Monoclinic La4PtAu2Pb from first principles

This crystal was derived from La4Au3Ge (Pmm2) by replacing Ge by Pb, then replacing 33.3% of the Au by Pt in an ordered pattern.

Our DFT code relaxed the cell in r2SCAN, with our DFT code's soft PAW datasets, plane waves to 500 eV, Gaussian smearing of 0.1 eV. That geometry also served for the hybrid HSE06 (our DFT code). A copy was also relaxed with PBEsol (our DFT code).

Computing times, on virtual CPUs of a shared AMD EPYC server
Method | k-points | One run
r2SCAN (our DFT code) | 5×5×5 | 4.2 min on 2 CPUs
r2SCAN (VASP) | 5×5×5 | not given
PBEsol (our DFT code) | 5×5×5 | 2.2 min on 2 CPUs
r2SCAN+rVV10+SOC (our DFT code) | 5×5×5 | 3.6 min on 8 CPUs
HSE06 (our DFT code) | 5×5×5 | 2.5 min on 16 CPUs
One run is the wall time to compute the 16-atom cell from scratch, at fixed geometry with those k-points, plus any analysis of its bands, orbitals and charges, which differs between methods.

HSE06 tends to make a metal's bands too wide and its moments too large, so a GGA is often nearer to measurement. The density of states is a broadened average over interpolated bands, and can be 20% or more from the value at the Fermi level itself.

The crystal is monoclinic, Cm (No. 8), with a = 8.470 Å, b = 9.376 Å, c = 12.250 Å, β = 109.3°. Its sites are Pb 4b (0.278, 0.249, 0.0529); La 2a (0.999, 0, 0.0001), 2a (0.493, 0, 0.9760), 4b (0.138, 0.258, 0.2781), 2a (0.999, 0, 0.4913), 2a (0.495, 0, 0.5059), 4b (0.132, 0.244, 0.7599); Pt 2a (0.365, 0, 0.7187), 2a (0.874, 0, 0.2382); Au 2a (0.858, 0, 0.7233), 4b (0.274, 0.253, 0.5498), 2a (0.360, 0, 0.2325).

Method | Formation energy (eV/atom) | Volume per atom (Å³) | Density of states within 0.4 eV of E_F (states/eV per atom)
r2SCAN | −0.926 | 28.70 | 0.78
HSE06 | n/a | n/a | 0.67
PBEsol | −0.777 | 27.48 | 0.85

It has no band gap in r2SCAN. It has none in HSE06 either. The machine-learned potential PET-OMAD-S has no result, as it relaxes the crystal to another structure.